Relaxed structures: NaH4BO4

Hydrostatic pressure was applied to NaH4BO4. The atoms and the lattice relaxed at each pressure.

NaH4BO4 (P21/c), relaxed in PBE+D3(BJ) (VASP):
{"group": "P2_1/c", "cell": {"a": 6.14, "b": 10.251, "c": 5.903, "beta": 112.82}, "sites": [["B", "4e", 0.2729, 0.5906, 0.2276], ["H", "4e", 0.0287, 0.1197, 0.5786], ["H", "4e", 0.1366, 0.696, 0.4297], ["H", "4e", 0.3818, 0.0948, 0.8589], ["H", "4e", 0.4961, 0.7486, 0.8476], ["Na", "4e", 0.2409, 0.0191, 0.2518], ["O", "4e", 0.1405, 0.6449, 0.979], ["O", "4e", 0.1417, 0.6015, 0.388], ["O", "4e", 0.3223, 0.0499, 0.6965], ["O", "4e", 0.4912, 0.1572, 0.164]]}

NaH4BO4 (P21/c), at 0.5 GPa, relaxed in PBE+D3(BJ) (VASP):
{"group": "P2_1/c", "cell": {"a": 6.113, "b": 10.182, "c": 5.881, "beta": 112.94}, "sites": [["B", "4e", 0.2733, 0.5908, 0.2276], ["H", "4e", 0.0308, 0.1197, 0.5797], ["H", "4e", 0.1362, 0.6964, 0.4299], ["H", "4e", 0.383, 0.0958, 0.8598], ["H", "4e", 0.4964, 0.7465, 0.8476], ["Na", "4e", 0.2414, 0.0195, 0.2522], ["O", "4e", 0.1394, 0.645, 0.9777], ["O", "4e", 0.1419, 0.6011, 0.3883], ["O", "4e", 0.3245, 0.0504, 0.6967], ["O", "4e", 0.4903, 0.1587, 0.1638]]}

NaH4BO4 (P21/c), at 1 GPa, relaxed in PBE+D3(BJ) (VASP):
{"group": "P2_1/c", "cell": {"a": 6.084, "b": 10.124, "c": 5.863, "beta": 113.06}, "sites": [["B", "4e", 0.2738, 0.5911, 0.2275], ["H", "4e", 0.0328, 0.1197, 0.5806], ["H", "4e", 0.1356, 0.6968, 0.43], ["H", "4e", 0.3841, 0.0966, 0.8606], ["H", "4e", 0.4972, 0.7447, 0.8479], ["Na", "4e", 0.2419, 0.0196, 0.2524], ["O", "4e", 0.1383, 0.6452, 0.9766], ["O", "4e", 0.142, 0.6009, 0.3885], ["O", "4e", 0.3265, 0.0508, 0.6968], ["O", "4e", 0.4892, 0.16, 0.1634]]}

NaH4BO4 (P21/c), at 2 GPa, relaxed in PBE+D3(BJ) (VASP):
{"group": "P2_1/c", "cell": {"a": 6.044, "b": 10.014, "c": 5.826, "beta": 113.27}, "sites": [["B", "4e", 0.2743, 0.5914, 0.2273], ["H", "4e", 0.0362, 0.1198, 0.5825], ["H", "4e", 0.135, 0.6974, 0.4302], ["H", "4e", 0.386, 0.0983, 0.8619], ["H", "4e", 0.4979, 0.7415, 0.8476], ["Na", "4e", 0.2425, 0.0203, 0.2529], ["O", "4e", 0.1364, 0.6454, 0.9743], ["O", "4e", 0.1424, 0.6002, 0.3888], ["O", "4e", 0.3296, 0.0519, 0.6968], ["O", "4e", 0.4879, 0.162, 0.163]]}
